Ti2PtIn (P4/mmm)

Ti2PtIn was modelled from Ti2PdIn (P4/mmm) by replacing Pd by Pt.

Method
Our DFT code relaxed the cell in PBEsol, with our DFT code's soft PAW datasets, plane waves to 420 eV, Gaussian smearing of 0.1 eV. That geometry also served for the hybrid HSE06 (our DFT code) and the hybrid HISS (our DFT code). A copy was also relaxed with the machine-learned potential SevenNet-l3i5.

Computing times, on virtual CPUs of a shared AMD EPYC server
Method | k-points | One run
PBEsol (our DFT code) | 9×9×8 | 19 s on 1 CPU
r2SCAN (VASP) | 9×9×8 | not given
HISS (our DFT code) | 7×7×7 | 56 s on 2 CPUs
HSE06 (our DFT code) | 7×7×7 | 45 s on 2 CPUs
RPA@r2SCAN (VASP) | n/a | not given
SevenNet-l3i5 | n/a | under 1 s on 1 CPU
PBEsol+DMFT (w2dynamics) | 14×14×14 | not given
One run is the wall time to compute the 4-atom cell from scratch, at fixed geometry with those k-points, plus any analysis of its bands, orbitals and charges, which differs between methods. The RPA's time for a cell covers about twenty starts of its program, on the primitive cell and several k-meshes, which count as one run. DMFT's k-points and times are for primitive cells, which can have fewer atoms, and one run covers its bands and all the iterations of its loop.

A machine-learned potential finds that this structure, once disturbed, distorts and gains at least 8 meV per atom. HSE06 tends to make a metal's bands too wide and its moments too large, so a GGA is often nearer to measurement. HISS tends to make a metal's bands too wide and its moments too large, so a GGA is often nearer to measurement. HISS is a doubly range-separated hybrid on PBE, with exact exchange only at middle range. The density of states is a broadened average over interpolated bands, and can be 20% or more from the value at the Fermi level itself.

Structure
Tetragonal, P4/mmm (No. 123), with a = 3.988 Å, c = 4.155 Å
Ti 2e (0, 1/2, 1/2)
Pt 1a (0, 0, 0)
In 1c (1/2, 1/2, 0)

Properties
Property | Method and value
Formation energy (eV/atom) | PBEsol gives −0.531, SevenNet-l3i5 gives −0.464
Volume per atom (Å³) | PBEsol gives 16.52, SevenNet-l3i5 gives 17.48
Bulk modulus (GPa) | PBEsol gives 156, SevenNet-l3i5 gives 136
Density of states at E_F (states/eV per atom) | PBEsol gives 1.11, HSE06 gives 0.86, HISS gives 0.84
Shear modulus (GPa) | PBEsol gives 51, SevenNet-l3i5 gives 29
Debye temperature from elasticity (K) | PBEsol gives 294, SevenNet-l3i5 gives 226
Highest phonon at Γ (cm⁻¹) | PBEsol gives 292, SevenNet-l3i5 gives 230

It has no band gap in PBEsol, and the states at the Fermi level are mainly Ti d. It has none in HISS or HSE06 either. Dynamical mean-field theory (PBEsol+DMFT in w2dynamics; U = 3.7 eV and J = 0.57 eV on Ti d) describes the paramagnet at 600 K. Such results depend on U and J. The paramagnet is a Fermi liquid. It has a mass enhancement of 1.4 and no large unscreened d moment.

Stability
At 0 K, PBEsol finds no imaginary vibration at the zone centre, though SevenNet-l3i5 finds it unstable, with imaginary vibration in a supercell of 32 atoms (down to 62i cm⁻¹). The RPA's numerical error is about 5 meV per atom in a crystal with a clear gap and 15 in one without, or at times three times that, so it doesn't resolve smaller differences. In RPA@r2SCAN (VASP), at the PBEsol geometry and so with some strain energy, this crystal's formation energy from the elements is −0.529 eV/atom.